Relaxed structures: WSiC2

Films of WSiC2 with (11-20) faces were cut to different thicknesses. Each has the bulk's composition, and bare surfaces. Indices refer to the conventional cell of the ordered crystal (P3m1). The in-plane lattice was held at the bulk's, and all atoms relaxed.

WSiC2 (P3m1), relaxed in r2SCAN+rVV10:
{"group": "P3m1", "cell": {"a": 3.086, "c": 11.088}, "sites": [["C", "1a", 0, 0, 0.2531], ["C", "1b", "1/3", "2/3", 0.7565], ["C", "1c", "2/3", "1/3", 0.0299], ["C", "1c", "2/3", "1/3", 0.4807], ["Si", "1a", 0, 0, 0.4263], ["Si", "1c", "2/3", "1/3", 0.1994], ["W", "1b", "1/3", "2/3", 0.935], ["W", "1c", "2/3", "1/3", 0.671]]}

The (11-20) surface of WSiC2 (P3m1), 4.6 Å film, relaxed in PBEsol:
24
Lattice="11.0911 0 0 0 5.3354 0 0 0 16.0804" pbc="T T F"
C 10.748 1.213 6.386
C 2.796 2.587 6.397
C 5.608 0.784 6.479
C 8.256 4.401 6.504
Si 9.047 0.665 6.717
W 0.832 2.712 6.74
Si 6.501 4.582 6.736
W 3.7 0.879 6.8
W 0.534 0.332 8.04
Si 6.285 1.674 8.04
C 8.238 1.745 8.04
W 3.555 3.42 8.04
C 5.701 3.467 8.04
Si 8.873 3.51 8.04
C 10.741 3.846 8.04
C 2.443 5.048 8.04
W 3.7 0.879 9.281
W 0.832 2.712 9.34
Si 6.501 4.582 9.344
Si 9.047 0.665 9.364
C 5.608 0.784 9.601
C 8.256 4.401 9.576
C 10.748 1.213 9.694
C 2.796 2.587 9.684

The (11-20) surface of WSiC2 (P3m1), 4.6 Å film, relaxed in r2SCAN+rVV10:
24
Lattice="11.0879 0 0 0 5.3458 0 0 0 16.0804" pbc="T T F"
C 10.727 1.172 6.383
C 2.795 2.6 6.4
C 5.634 0.805 6.48
C 8.243 4.416 6.514
Si 9.024 0.67 6.71
W 0.818 2.669 6.735
Si 6.493 4.6 6.735
W 3.727 0.901 6.805
W 0.532 0.317 8.04
Si 6.294 1.698 8.04
C 8.239 1.76 8.04
W 3.533 3.445 8.04
C 5.695 3.488 8.04
Si 8.878 3.524 8.04
C 10.748 3.817 8.04
C 2.462 5.09 8.04
W 3.727 0.901 9.276
W 0.818 2.669 9.345
Si 6.493 4.6 9.345
Si 9.024 0.67 9.371
C 5.634 0.805 9.6
C 8.243 4.416 9.567
C 10.727 1.172 9.697
C 2.795 2.6 9.681

The (11-20) surface of WSiC2 (P3m1), 6.2 Å film, relaxed in PBEsol:
32
Lattice="11.0911 0 0 0 5.3354 0 0 0 17.6206" pbc="T T F"
C 2.742 2.712 6.298
C 5.601 0.823 6.511
C 10.815 1.063 6.453
C 8.205 4.461 6.525
W 3.674 1.052 6.711
Si 9.087 0.669 6.762
W 0.829 2.596 6.813
Si 6.458 4.596 6.77
C 10.707 3.786 7.947
C 2.666 5.153 7.915
Si 6.322 1.731 7.97
C 8.267 1.738 8.021
C 5.724 3.493 8.032
Si 8.854 3.513 7.963
W 0.691 0.157 8.092
W 3.589 3.364 8.084
W 3.589 0.696 9.537
W 0.691 2.824 9.529
C 5.724 0.826 9.588
C 8.267 4.405 9.599
Si 8.854 0.845 9.657
C 10.707 1.118 9.674
C 2.666 2.486 9.706
Si 6.322 4.398 9.65
W 0.829 5.263 10.807
Si 6.458 1.928 10.851
Si 9.087 3.336 10.859
W 3.674 3.72 10.91
C 8.205 1.793 11.095
C 5.601 3.49 11.11
C 10.815 3.731 11.168
C 2.742 0.044 11.322

The (11-20) surface of WSiC2 (P3m1), 6.2 Å film, relaxed in r2SCAN+rVV10:
32
Lattice="11.0879 0 0 0 5.3458 0 0 0 17.6206" pbc="T T F"
C 2.692 2.742 6.207
C 5.61 0.876 6.531
C 10.796 0.95 6.503
W 3.672 1.088 6.565
C 8.171 4.494 6.55
Si 9.046 0.689 6.759
W 0.808 2.496 6.804
Si 6.427 4.632 6.774
C 2.816 5.255 7.91
Si 6.316 1.788 7.979
C 8.261 1.772 8.029
W 3.512 3.35 7.989
C 5.689 3.544 8.038
Si 8.872 3.539 7.961
C 10.737 3.694 7.96
W 0.777 0.075 8.101
W 0.777 2.748 9.52
W 3.512 0.677 9.632
C 5.689 0.871 9.582
C 8.261 4.444 9.591
Si 6.316 4.461 9.642
Si 8.872 0.866 9.659
C 10.737 1.022 9.66
C 2.816 2.582 9.71
Si 6.427 1.959 10.846
W 0.808 5.169 10.817
Si 9.046 3.362 10.862
C 8.171 1.821 11.07
C 5.61 3.549 11.09
C 10.796 3.623 11.118
W 3.672 3.761 11.055
C 2.692 0.069 11.414

The (11-20) surface of WSiC2 (P3m1), 7.7 Å film, relaxed in PBEsol:
40
Lattice="11.0911 0 0 0 5.3354 0 0 0 19.1608" pbc="T T F"
C 2.696 2.717 6.25
C 5.572 0.857 6.543
C 10.846 0.964 6.494
C 8.185 4.481 6.541
W 3.647 1.045 6.645
Si 9.084 0.675 6.76
W 0.795 2.553 6.818
Si 6.442 4.622 6.775
Si 6.335 1.76 7.999
C 8.264 1.769 8.006
W 3.567 3.395 7.956
C 5.703 3.515 8.036
Si 8.87 3.536 7.996
C 10.725 3.723 7.967
C 2.75 5.23 8.028
W 0.723 0.092 8.091
W 3.676 0.853 9.58
C 5.785 0.867 9.58
Si 8.86 0.861 9.58
C 10.713 0.991 9.58
C 2.729 2.602 9.58
W 0.774 2.747 9.58
Si 6.356 4.416 9.58
C 8.27 4.393 9.58
W 0.723 0.092 11.07
C 5.703 3.515 11.125
C 2.75 5.23 11.133
Si 6.335 1.76 11.162
C 8.264 1.769 11.154
W 3.567 3.395 11.204
Si 8.87 3.536 11.165
C 10.725 3.723 11.193
W 0.795 2.553 12.343
Si 9.084 0.675 12.401
Si 6.442 4.622 12.386
W 3.647 1.045 12.516
C 5.572 0.857 12.618
C 8.185 4.481 12.62
C 10.846 0.964 12.667
C 2.696 2.717 12.911

The (11-20) surface of WSiC2 (P3m1), 7.7 Å film, relaxed in r2SCAN+rVV10:
40
Lattice="11.0879 0 0 0 5.3458 0 0 0 19.1608" pbc="T T F"
C 2.668 2.724 6.233
C 5.585 0.875 6.547
C 10.829 0.932 6.509
W 3.654 1.065 6.606
C 8.171 4.503 6.551
Si 9.064 0.687 6.746
W 0.773 2.527 6.825
Si 6.431 4.64 6.767
W 3.55 3.391 7.937
Si 6.339 1.78 7.997
C 8.265 1.78 8.01
C 5.703 3.534 8.035
Si 8.865 3.55 7.994
C 10.714 3.712 7.963
C 2.786 5.255 7.996
W 0.739 0.058 8.103
W 3.679 0.848 9.58
C 5.789 0.882 9.58
Si 8.869 0.869 9.58
C 10.721 0.972 9.58
C 2.76 2.606 9.58
W 0.797 2.739 9.58
Si 6.353 4.437 9.58
C 8.266 4.411 9.58
W 0.739 0.058 11.057
C 5.703 3.534 11.126
Si 6.339 1.78 11.164
C 8.265 1.78 11.151
W 3.55 3.391 11.224
Si 8.865 3.55 11.167
C 10.714 3.712 11.198
C 2.786 5.255 11.165
W 0.773 2.527 12.336
Si 9.064 0.687 12.415
Si 6.431 4.64 12.394
C 5.585 0.875 12.614
W 3.654 1.065 12.555
C 8.171 4.503 12.61
C 10.829 0.932 12.652
C 2.668 2.724 12.928
